Relaxed structures: Hf2ZrS5Se

In Hf2ZrS5Se, one Se atom in 4 was replaced by Cl, Sb or I. All runs used one cell of 36 atoms, in which the atoms and the lattice relaxed.

Cl substituting for Se in Hf2ZrS5Se (P3m1), 1 in 4, spin-polarized, relaxed in r2SCAN+D3(BJ) (VASP):
{"group": "P3m1", "cell": {"a": 7.287, "c": 17.738}, "sites": [["Cl", "1a", 0, 0, 0.2539], ["Hf", "1c", "2/3", "1/3", 0.3389], ["Hf", "1c", "2/3", "1/3", 0.6673], ["Hf", "3d", 0.1666, 0.3333, 0.6673], ["Hf", "3d", 0.1708, 0.3416, 0.3402], ["S", "1a", 0, 0, 0.587], ["S", "1a", 0, 0, 0.9147], ["S", "1b", "1/3", "2/3", 0.0792], ["S", "1b", "1/3", "2/3", 0.4206], ["S", "1b", "1/3", "2/3", 0.7473], ["S", "3d", 0.3297, 0.1648, 0.4173], ["S", "3d", 0.3329, 0.1665, 0.0794], ["S", "3d", 0.3334, 0.1667, 0.7473], ["S", "3d", 0.5, 0.0001, 0.5869], ["S", "3d", 0.5003, 0.0006, 0.9151], ["Se", "3d", 0.0019, 0.5009, 0.2475], ["Zr", "1c", "2/3", "1/3", 0.9973], ["Zr", "3d", 0.1667, 0.3334, 0.9968]]}

Cl substituting for Se in Hf2ZrS5Se (P3m1), 1 in 4, spin-polarized, relaxed in PBE+D3(BJ) (VASP):
{"group": "P3m1", "cell": {"a": 7.235, "c": 17.41}, "sites": [["Cl", "1a", 0, 0, 0.251], ["Hf", "1c", "2/3", "1/3", 0.3388], ["Hf", "1c", "2/3", "1/3", 0.6677], ["Hf", "3d", 0.1666, 0.3332, 0.6676], ["Hf", "3d", 0.1706, 0.3412, 0.34], ["S", "1a", 0, 0, 0.5844], ["S", "1a", 0, 0, 0.9124], ["S", "1b", "1/3", "2/3", 0.0817], ["S", "1b", "1/3", "2/3", 0.4232], ["S", "1b", "1/3", "2/3", 0.7504], ["S", "3d", 0.3297, 0.1648, 0.42], ["S", "3d", 0.3332, 0.1666, 0.0818], ["S", "3d", 0.3334, 0.1667, 0.7504], ["S", "3d", 0.5, 0.0001, 0.5844], ["S", "3d", 0.5002, 0.0003, 0.9127], ["Se", "3d", 0.0019, 0.5009, 0.244], ["Zr", "1c", "2/3", "1/3", 0.997], ["Zr", "3d", 0.1667, 0.3334, 0.9968]]}

Sb substituting for Se in Hf2ZrS5Se (P3m1), 1 in 4, spin-polarized, relaxed in r2SCAN+D3(BJ) (VASP):
{"group": "P3m1", "cell": {"a": 7.302, "c": 17.924}, "sites": [["Hf", "1c", "2/3", "1/3", 0.3413], ["Hf", "1c", "2/3", "1/3", 0.6682], ["Hf", "3d", 0.1667, 0.3333, 0.6682], ["Hf", "3d", 0.1675, 0.3349, 0.3455], ["S", "1a", 0, 0, 0.5889], ["S", "1a", 0, 0, 0.9132], ["S", "1b", "1/3", "2/3", 0.0752], ["S", "1b", "1/3", "2/3", 0.422], ["S", "1b", "1/3", "2/3", 0.7472], ["S", "3d", 0.3317, 0.1659, 0.0753], ["S", "3d", 0.3333, 0.1666, 0.7472], ["S", "3d", 0.3351, 0.1676, 0.4209], ["S", "3d", 0.5, 0.0001, 0.589], ["S", "3d", 0.5006, 0.0012, 0.9134], ["Sb", "1a", 0, 0, 0.2324], ["Se", "3d", 0.0004, 0.5002, 0.252], ["Zr", "1c", "2/3", "1/3", 0.996], ["Zr", "3d", 0.167, 0.3339, 0.9936]]}

Sb substituting for Se in Hf2ZrS5Se (P3m1), 1 in 4, spin-polarized, relaxed in PBE+D3(BJ) (VASP):
{"group": "P3m1", "cell": {"a": 7.24, "c": 17.531}, "sites": [["Hf", "1c", "2/3", "1/3", 0.3404], ["Hf", "1c", "2/3", "1/3", 0.6686], ["Hf", "3d", 0.1667, 0.3333, 0.6685], ["Hf", "3d", 0.1678, 0.3356, 0.3444], ["S", "1a", 0, 0, 0.5859], ["S", "1a", 0, 0, 0.9111], ["S", "1b", "1/3", "2/3", 0.0788], ["S", "1b", "1/3", "2/3", 0.4242], ["S", "1b", "1/3", "2/3", 0.7507], ["S", "3d", 0.329, 0.1645, 0.0798], ["S", "3d", 0.3332, 0.1666, 0.7507], ["S", "3d", 0.3353, 0.1677, 0.4228], ["S", "3d", 0.5001, 0.0002, 0.586], ["S", "3d", 0.5017, 0.0033, 0.9118], ["Sb", "1a", 0, 0, 0.2269], ["Se", "3d", 0.0007, 0.5004, 0.2468], ["Zr", "1c", "2/3", "1/3", 0.9991], ["Zr", "3d", 0.1672, 0.3344, 0.9939]]}

I substituting for Se in Hf2ZrS5Se (P3m1), 1 in 4, spin-polarized, relaxed in r2SCAN+D3(BJ) (VASP):
{"group": "P3m1", "cell": {"a": 7.314, "c": 17.911}, "sites": [["Hf", "1c", "2/3", "1/3", 0.3427], ["Hf", "1c", "2/3", "1/3", 0.668], ["Hf", "3d", 0.1666, 0.3332, 0.6679], ["Hf", "3d", 0.1719, 0.3439, 0.3451], ["I", "1a", 0, 0, 0.236], ["S", "1a", 0, 0, 0.5886], ["S", "1a", 0, 0, 0.9136], ["S", "1b", "1/3", "2/3", 0.0757], ["S", "1b", "1/3", "2/3", 0.4251], ["S", "1b", "1/3", "2/3", 0.7467], ["S", "3d", 0.0008, 0.5004, 0.9129], ["S", "3d", 0.3296, 0.1648, 0.4201], ["S", "3d", 0.3334, 0.1667, 0.7468], ["S", "3d", 0.3349, 0.1674, 0.0753], ["S", "3d", 0.5001, 0.0001, 0.5886], ["Se", "3d", 0.002, 0.501, 0.2529], ["Zr", "1c", "2/3", "1/3", 0.993], ["Zr", "3d", 0.1669, 0.3337, 0.9941]]}

I substituting for Se in Hf2ZrS5Se (P3m1), 1 in 4, spin-polarized, relaxed in PBE+D3(BJ) (VASP):
{"group": "P3m1", "cell": {"a": 7.26, "c": 17.558}, "sites": [["Hf", "1c", "2/3", "1/3", 0.342], ["Hf", "1c", "2/3", "1/3", 0.6683], ["Hf", "3d", 0.1666, 0.3332, 0.6682], ["Hf", "3d", 0.1717, 0.3433, 0.3447], ["I", "1a", 0, 0, 0.233], ["S", "1a", 0, 0, 0.586], ["S", "1a", 0, 0, 0.9115], ["S", "1b", "1/3", "2/3", 0.0788], ["S", "1b", "1/3", "2/3", 0.4274], ["S", "1b", "1/3", "2/3", 0.7498], ["S", "3d", 0.0012, 0.5006, 0.9107], ["S", "3d", 0.33, 0.165, 0.4225], ["S", "3d", 0.3333, 0.1667, 0.75], ["S", "3d", 0.3356, 0.1678, 0.0781], ["S", "3d", 0.5001, 0.0002, 0.5859], ["Se", "3d", 0.002, 0.501, 0.2489], ["Zr", "1c", "2/3", "1/3", 0.9928], ["Zr", "3d", 0.1669, 0.3337, 0.9945]]}
